Cubic Sr2MnTeO6 from first principles

Sr2MnTeO6 was modelled from Ba2MnTeO6 (Fm-3m) by replacing Ba by Sr.

We optimised the atoms and lattice with plane-wave HSE06 in our DFT code, keeping the symmetry. For comparison we relaxed it with r2SCAN (our DFT code) and the machine-learned potential MACE-MPA-0.

Computing times, on virtual CPUs of a shared Intel Xeon server
Method | k-points | One run
HSE06 (our DFT code) | 6×6×6 | 2.2 min on 6 CPUs
r2SCAN (our DFT code) | 6×6×6 | 1.8 min on 1 CPU
TASK (GPAW) | 6×6×6 | not given
HSE12s (our DFT code) | 3×3×3 | 2.4 min on 1 CPU
MACE-MPA-0 | n/a | 2.2 s on 1 CPU
PBEsol+DMFT (w2dynamics) | 12×12×12 | not given
One run is the wall time to compute the 10-atom cell from scratch, at fixed geometry with those k-points, plus any analysis of its bands, orbitals and charges, which differs between methods. Semilocal runs correct the energies, forces and stresses of HSE12s (our DFT code) for a coarse k-mesh, and a single run's time leaves them out. DMFT's k-points and times are for primitive cells, which can have fewer atoms, and one run covers its bands and all the iterations of its loop.

A machine-learned potential finds that this structure, once disturbed, distorts and gains at least 24 meV per atom. Spin-orbit coupling is left out of the properties listed below, though the crystal holds Te. The formation energy's elemental references include antiferromagnetic fcc Mn. Bulk Sr2MnTeO6 was computed with parallel spins. At its relaxed geometry under PBEsol, the lower of two antiparallel starts ends about 190 meV per magnetic atom lower, so the moment, gap and stability given are not the ground state's.

Property | HSE06 | r2SCAN | MACE-MPA-0
Band gap (eV) | 2.16 | 0.50 | n/a
Formation energy (eV/atom) | −2.152 | −2.313 | n/a
Spin moment per atom (μB) | 0.50 | 0.50 | n/a
Volume per atom (Å³) | 13.02 | 13.00 | 13.73
Bulk modulus (GPa) | n/a | n/a | 118
Harmonic-mean electron mass (m_e) | n/a | 0.343 | n/a

The hybrid HSE12s in our DFT code disagrees on the band gap, giving 3.07 eV. Dynamical mean-field theory (PBEsol+DMFT in w2dynamics; U = 6.8 eV and J = 0.76 eV on Mn d; a static U of 8 eV on O p and 2 eV on Te p) describes the paramagnet at 600 K. Such results depend on U and J, and a gap is typically 0.6 eV off. The paramagnet is an insulator, whose gap is set by a wide band with few states. It has a gap of about 2.2 eV and unscreened d moments of up to 4.8 μB.

At 0 K, HSE06 finds it unstable in this magnetic order.

data_Sr2MnTeO6
_symmetry_space_group_name_H-M 'Fm-3m'
_symmetry_Int_Tables_number 225
_cell_length_a 8.045
_cell_length_b 8.045
_cell_length_c 8.045
_cell_angle_alpha 90
_cell_angle_beta 90
_cell_angle_gamma 90
loop_
_atom_site_label
_atom_site_fract_x
_atom_site_fract_y
_atom_site_fract_z
O1 0 0 0.2628
Mn1 0 0 0
Te1 0 0 0.5
Sr1 0.25 0.25 0.25

Mn has 6 O at 2.11 Å; Te has 6 O at 1.91 Å.